Relaxed structures: Cd4HgZnTe6

A uniaxial stress strained Cd4HgZnTe6 along [0001]. Positive strain is tensile. Indices refer to the conventional cell of the ordered crystal (P3m1). The atoms and the rest of the lattice relaxed, so that the only stress is the imposed one.

Cd4HgZnTe6 (P3m1), relaxed in HSE06 (VASP):
{"group": "P3m1", "cell": {"a": 4.583, "c": 22.619}, "sites": [["Cd", "1a", 0, 0, 0.17], ["Cd", "1c", "2/3", "1/3", 0.0004], ["Cd", "1c", "2/3", "1/3", 0.3396], ["Cd", "1c", "2/3", "1/3", 0.6618], ["Hg", "1a", 0, 0, 0.8313], ["Te", "1a", 0, 0, 0.2955], ["Te", "1a", 0, 0, 0.6179], ["Te", "1a", 0, 0, 0.9567], ["Te", "1c", "2/3", "1/3", 0.126], ["Te", "1c", "2/3", "1/3", 0.4654], ["Te", "1c", "2/3", "1/3", 0.7874], ["Zn", "1a", 0, 0, 0.4997]]}

Cd4HgZnTe6 (P3m1), +1% uniaxial strain along [0001], relaxed in HSE06 (VASP):
{"group": "P3m1", "cell": {"a": 4.571, "c": 22.845}, "sites": [["Cd", "1a", 0, 0, 0.1704], ["Cd", "1c", "2/3", "1/3", 0.0007], ["Cd", "1c", "2/3", "1/3", 0.34], ["Cd", "1c", "2/3", "1/3", 0.6622], ["Hg", "1a", 0, 0, 0.8317], ["Te", "1a", 0, 0, 0.2951], ["Te", "1a", 0, 0, 0.6175], ["Te", "1a", 0, 0, 0.9563], ["Te", "1c", "2/3", "1/3", 0.1256], ["Te", "1c", "2/3", "1/3", 0.4651], ["Te", "1c", "2/3", "1/3", 0.7871], ["Zn", "1a", 0, 0, 0.5]]}

Cd4HgZnTe6 (P3m1), +1% uniaxial strain along [0001], relaxed in PBEsol (VASP):
{"group": "P3m1", "cell": {"a": 4.522, "c": 22.629}, "sites": [["Cd", "1a", 0, 0, 0.1707], ["Cd", "1c", "2/3", "1/3", 0.0011], ["Cd", "1c", "2/3", "1/3", 0.3405], ["Cd", "1c", "2/3", "1/3", 0.6618], ["Hg", "1a", 0, 0, 0.8319], ["Te", "1a", 0, 0, 0.2953], ["Te", "1a", 0, 0, 0.6169], ["Te", "1a", 0, 0, 0.9564], ["Te", "1c", "2/3", "1/3", 0.1258], ["Te", "1c", "2/3", "1/3", 0.4653], ["Te", "1c", "2/3", "1/3", 0.7864], ["Zn", "1a", 0, 0, 0.4997]]}

Cd4HgZnTe6 (P3m1), +1% uniaxial strain along [0001], relaxed in r2SCAN (VASP):
{"group": "P3m1", "cell": {"a": 4.565, "c": 22.855}, "sites": [["Cd", "1a", 0, 0, 0.1707], ["Cd", "1c", "2/3", "1/3", 0.001], ["Cd", "1c", "2/3", "1/3", 0.3405], ["Cd", "1c", "2/3", "1/3", 0.6617], ["Hg", "1a", 0, 0, 0.8319], ["Te", "1a", 0, 0, 0.2952], ["Te", "1a", 0, 0, 0.6169], ["Te", "1a", 0, 0, 0.9563], ["Te", "1c", "2/3", "1/3", 0.1257], ["Te", "1c", "2/3", "1/3", 0.4654], ["Te", "1c", "2/3", "1/3", 0.7863], ["Zn", "1a", 0, 0, 0.5002]]}

Cd4HgZnTe6 (P3m1), +2% uniaxial strain along [0001], relaxed in HSE06 (VASP):
{"group": "P3m1", "cell": {"a": 4.559, "c": 23.071}, "sites": [["Cd", "1a", 0, 0, 0.1707], ["Cd", "1c", "2/3", "1/3", 0.001], ["Cd", "1c", "2/3", "1/3", 0.3404], ["Cd", "1c", "2/3", "1/3", 0.6625], ["Hg", "1a", 0, 0, 0.8321], ["Te", "1a", 0, 0, 0.2948], ["Te", "1a", 0, 0, 0.6172], ["Te", "1a", 0, 0, 0.9558], ["Te", "1c", "2/3", "1/3", 0.1252], ["Te", "1c", "2/3", "1/3", 0.4648], ["Te", "1c", "2/3", "1/3", 0.7867], ["Zn", "1a", 0, 0, 0.5004]]}

Cd4HgZnTe6 (P3m1), +2% uniaxial strain along [0001], relaxed in PBEsol (VASP):
{"group": "P3m1", "cell": {"a": 4.509, "c": 22.853}, "sites": [["Cd", "1a", 0, 0, 0.1711], ["Cd", "1c", "2/3", "1/3", 0.0015], ["Cd", "1c", "2/3", "1/3", 0.3409], ["Cd", "1c", "2/3", "1/3", 0.6622], ["Hg", "1a", 0, 0, 0.8323], ["Te", "1a", 0, 0, 0.295], ["Te", "1a", 0, 0, 0.6165], ["Te", "1a", 0, 0, 0.956], ["Te", "1c", "2/3", "1/3", 0.1254], ["Te", "1c", "2/3", "1/3", 0.465], ["Te", "1c", "2/3", "1/3", 0.786], ["Zn", "1a", 0, 0, 0.5]]}

Cd4HgZnTe6 (P3m1), +2% uniaxial strain along [0001], relaxed in r2SCAN (VASP):
{"group": "P3m1", "cell": {"a": 4.552, "c": 23.082}, "sites": [["Cd", "1a", 0, 0, 0.1711], ["Cd", "1c", "2/3", "1/3", 0.0014], ["Cd", "1c", "2/3", "1/3", 0.3409], ["Cd", "1c", "2/3", "1/3", 0.6621], ["Hg", "1a", 0, 0, 0.8323], ["Te", "1a", 0, 0, 0.2949], ["Te", "1a", 0, 0, 0.6165], ["Te", "1a", 0, 0, 0.956], ["Te", "1c", "2/3", "1/3", 0.1253], ["Te", "1c", "2/3", "1/3", 0.4651], ["Te", "1c", "2/3", "1/3", 0.7859], ["Zn", "1a", 0, 0, 0.5004]]}

Cd4HgZnTe6 (P3m1), +3% uniaxial strain along [0001], relaxed in HSE06 (VASP):
{"group": "P3m1", "cell": {"a": 4.547, "c": 23.297}, "sites": [["Cd", "1a", 0, 0, 0.171], ["Cd", "1c", "2/3", "1/3", 0.0013], ["Cd", "1c", "2/3", "1/3", 0.3407], ["Cd", "1c", "2/3", "1/3", 0.6628], ["Hg", "1a", 0, 0, 0.8325], ["Te", "1a", 0, 0, 0.2945], ["Te", "1a", 0, 0, 0.6168], ["Te", "1a", 0, 0, 0.9555], ["Te", "1c", "2/3", "1/3", 0.1249], ["Te", "1c", "2/3", "1/3", 0.4645], ["Te", "1c", "2/3", "1/3", 0.7865], ["Zn", "1a", 0, 0, 0.5006]]}

Cd4HgZnTe6 (P3m1), +3% uniaxial strain along [0001], relaxed in PBEsol (VASP):
{"group": "P3m1", "cell": {"a": 4.497, "c": 23.077}, "sites": [["Cd", "1a", 0, 0, 0.1715], ["Cd", "1c", "2/3", "1/3", 0.0018], ["Cd", "1c", "2/3", "1/3", 0.3412], ["Cd", "1c", "2/3", "1/3", 0.6625], ["Hg", "1a", 0, 0, 0.8327], ["Te", "1a", 0, 0, 0.2946], ["Te", "1a", 0, 0, 0.6161], ["Te", "1a", 0, 0, 0.9556], ["Te", "1c", "2/3", "1/3", 0.1251], ["Te", "1c", "2/3", "1/3", 0.4647], ["Te", "1c", "2/3", "1/3", 0.7857], ["Zn", "1a", 0, 0, 0.5003]]}

Cd4HgZnTe6 (P3m1), +3% uniaxial strain along [0001], relaxed in r2SCAN (VASP):
{"group": "P3m1", "cell": {"a": 4.54, "c": 23.308}, "sites": [["Cd", "1a", 0, 0, 0.1715], ["Cd", "1c", "2/3", "1/3", 0.0018], ["Cd", "1c", "2/3", "1/3", 0.3412], ["Cd", "1c", "2/3", "1/3", 0.6623], ["Hg", "1a", 0, 0, 0.8327], ["Te", "1a", 0, 0, 0.2947], ["Te", "1a", 0, 0, 0.6159], ["Te", "1a", 0, 0, 0.9557], ["Te", "1c", "2/3", "1/3", 0.1251], ["Te", "1c", "2/3", "1/3", 0.4647], ["Te", "1c", "2/3", "1/3", 0.7856], ["Zn", "1a", 0, 0, 0.5004]]}

Cd4HgZnTe6 (P3m1), +3% uniaxial strain along [0001], other dimensions held, relaxed in HSE06 (VASP):
{"group": "P3m1", "cell": {"a": 4.583, "c": 23.297}, "sites": [["Cd", "1a", 0, 0, 0.1707], ["Cd", "1c", "2/3", "1/3", 0.001], ["Cd", "1c", "2/3", "1/3", 0.3403], ["Cd", "1c", "2/3", "1/3", 0.6626], ["Hg", "1a", 0, 0, 0.8322], ["Te", "1a", 0, 0, 0.2947], ["Te", "1a", 0, 0, 0.6172], ["Te", "1a", 0, 0, 0.9558], ["Te", "1c", "2/3", "1/3", 0.1252], ["Te", "1c", "2/3", "1/3", 0.4646], ["Te", "1c", "2/3", "1/3", 0.7868], ["Zn", "1a", 0, 0, 0.5006]]}

Cd4HgZnTe6 (P3m1), +3% uniaxial strain along [0001], other dimensions held, relaxed in PBEsol (VASP):
{"group": "P3m1", "cell": {"a": 4.535, "c": 23.077}, "sites": [["Cd", "1a", 0, 0, 0.1711], ["Cd", "1c", "2/3", "1/3", 0.0014], ["Cd", "1c", "2/3", "1/3", 0.3408], ["Cd", "1c", "2/3", "1/3", 0.6622], ["Hg", "1a", 0, 0, 0.8323], ["Te", "1a", 0, 0, 0.2949], ["Te", "1a", 0, 0, 0.6166], ["Te", "1a", 0, 0, 0.9559], ["Te", "1c", "2/3", "1/3", 0.1253], ["Te", "1c", "2/3", "1/3", 0.4648], ["Te", "1c", "2/3", "1/3", 0.7861], ["Zn", "1a", 0, 0, 0.5003]]}

Cd4HgZnTe6 (P3m1), +3% uniaxial strain along [0001], other dimensions held, relaxed in r2SCAN (VASP):
{"group": "P3m1", "cell": {"a": 4.577, "c": 23.308}, "sites": [["Cd", "1a", 0, 0, 0.1711], ["Cd", "1c", "2/3", "1/3", 0.0014], ["Cd", "1c", "2/3", "1/3", 0.3408], ["Cd", "1c", "2/3", "1/3", 0.6621], ["Hg", "1a", 0, 0, 0.8323], ["Te", "1a", 0, 0, 0.2949], ["Te", "1a", 0, 0, 0.6164], ["Te", "1a", 0, 0, 0.956], ["Te", "1c", "2/3", "1/3", 0.1254], ["Te", "1c", "2/3", "1/3", 0.4649], ["Te", "1c", "2/3", "1/3", 0.786], ["Zn", "1a", 0, 0, 0.5005]]}
